RbNa2P (Fm-3m)

This crystal was built from RbK2P (Fm-3m) by replacing K by Na.

r2SCAN: meta-GGA DFT (VASP), gave the structure
PBEsol: plane-wave DFT (Quantum ESPRESSO), relaxed for itself

Computing times, on virtual CPUs of a shared Intel Xeon server
Method | k-points | One run
r2SCAN (VASP) | 6×6×6 | not given
PBEsol (Quantum ESPRESSO) | 6×6×6 | 63 s on 1 CPU
r2SCAN+D3(BJ) (GPAW) | 6×6×6 | not given
HSE06 (Quantum ESPRESSO) | 4×4×4 | 3.5 min on 4 CPUs
DD-RSH-CAM (VASP) | 4×4×4 | not given
One run is the wall time to compute the 4-atom cell from scratch, at fixed geometry with those k-points, plus any analysis of its bands, orbitals and charges, which differs between methods. One run of DD-RSH-CAM (VASP) leaves out the run for its permittivity.

The formation energy's elemental references include orthorhombic P. A mobility here is the drift mobility that phonons alone allow, with no impurities, defects or alloy disorder; a Hall mobility can be 0.6 to 2 times that. It is from the Boltzmann equation at the r2SCAN geometry, with bands fitted to a separate HSE06 run and spin–orbit coupling added. The phonons and couplings are PBEsol's, as the program for them takes no meta-GGA. The phonons are adjusted to match the speeds of sound and zone-centre vibrations of r2SCAN (VASP), and PBEsol's permittivity is lowered by a rule tuned to measured ones. In tests with r2SCAN the mobility was 0.7 to 1.2 times the highest measured one for the purest crystals (Si, Ge, GaAs and InP). Across 33 crystals this ratio was typically 1.3, as it was with PBEsol, and between 0.8 and 5 in four cases out of five. A change of under about 10% can be numerical.

The crystal is cubic (Fm-3m). Its primitive cell in POSCAR format:
RbNa2P
1.0
0 3.6624 3.6624
3.6624 0 3.6624
3.6624 3.6624 0
P Na Rb
1 2 1
Direct
0.5 0.5 0.5
0.25 0.25 0.25
0.75 0.75 0.75
0 0 0

At 0 K, r2SCAN finds no imaginary vibration at the zone centre.

Property | r2SCAN | PBEsol
Band gap (eV) | 1.57 | 0.87
Formation energy (eV/atom) | −0.360 | −0.229
Volume per atom (Å³) | 24.56 | 24.48
Electron mobility at 300 K (mean over directions), in cm²/(V s) | 271 | n/a

In r2SCAN the gap is direct; the valence edge is mainly P p; the conduction edge is mainly P s and Na s.